Sr2CuAg3Te4 (C222)

This crystal was derived from SrAg2Te2 (I4/mmm) by replacing 25% of the Ag by Cu in an ordered pattern.

Method
Our DFT code relaxed the cell in HSE06, with our DFT code's soft PAW datasets, plane waves to 420 eV, Gaussian smearing of 0.02 eV. A copy was also relaxed with r2SCAN (our DFT code) and the machine-learned potential PET-OMat-S.

Computing times, on virtual CPUs of a shared AMD EPYC server
Method | k-points | One run
HSE06 (our DFT code) | 5×4×5 | 1.9 min on 6 CPUs
r2SCAN (our DFT code) | 5×4×5 | 1.9 min on 1 CPU
revTPSS (VASP) | 5×4×5 | not given
r2SCAN0 (VASP) | 3×3×3 | not given
PET-OMat-S | n/a | under 1 s on 1 CPU
One run is the wall time to compute the 10-atom cell from scratch, at fixed geometry with those k-points, plus any analysis of its bands, orbitals and charges, which differs between methods.

Spin-orbit coupling is left out of the properties listed below, though the crystal holds Te.

Structure
data_Sr2CuAg3Te4
_symmetry_space_group_name_H-M 'C222'
_symmetry_Int_Tables_number 21
_cell_length_a 6.057
_cell_length_b 14.883
_cell_length_c 6.04
_cell_angle_alpha 90
_cell_angle_beta 90
_cell_angle_gamma 90
loop_
_atom_site_label
_atom_site_fract_x
_atom_site_fract_y
_atom_site_fract_z
Sr1 0.25 0.25 0.7463
Cu1 0 0.5 0
Ag1 0 0 0.5
Ag2 0 0 0
Ag3 0 0.5 0.5
Te1 0.2603 0.1271 0.2399

Stability
At 0 K, HSE06 finds no imaginary vibration at the zone centre, though PBEsol in our DFT code finds almost no stiffness against one strain. Its HSE06 energy of mixing from SrAg2Te2 and SrCu2Te2 in the I4/mmm structure is +14 meV/atom.

Properties
Property | Method and value
Band gap (eV) | HSE06 gives 1.29, r2SCAN gives 0.92
Formation energy (eV/atom) | HSE06 gives −0.808, r2SCAN gives −0.766, PET-OMat-S gives −0.654
Volume per atom (Å³) | HSE06 gives 27.23, r2SCAN gives 27.08, PET-OMat-S gives 27.36
Harmonic-mean electron mass (m_e) | r2SCAN gives 0.268

In HSE06 the gap is nearly direct in this ordered cell. r2SCAN0 typically makes a semiconductor's gap 0.7 eV too wide. The hybrid r2SCAN0 in the program VASP disagrees on the band gap, giving 2.18 eV. PBEsol in our DFT code disagrees on the band gap, giving 0.40 eV.